Relaxed structures: UCoGa5

In UCoGa5, every Co atom was replaced by Ni, Ru or Pt. Each began in the structure of UCoGa5, and the atoms and the lattice relaxed within its symmetry.

UPtGa5 (P4/mmm), spin-polarized, not the ground state, relaxed in r2SCAN (VASP):
{"group": "P4/mmm", "cell": {"a": 4.328, "c": 6.746}, "sites": [["Ga", "1c", 0.5, 0.5, 0], ["Ga", "4i", 0, 0.5, 0.2932], ["Pt", "1b", 0, 0, 0.5], ["U", "1a", 0, 0, 0]]}
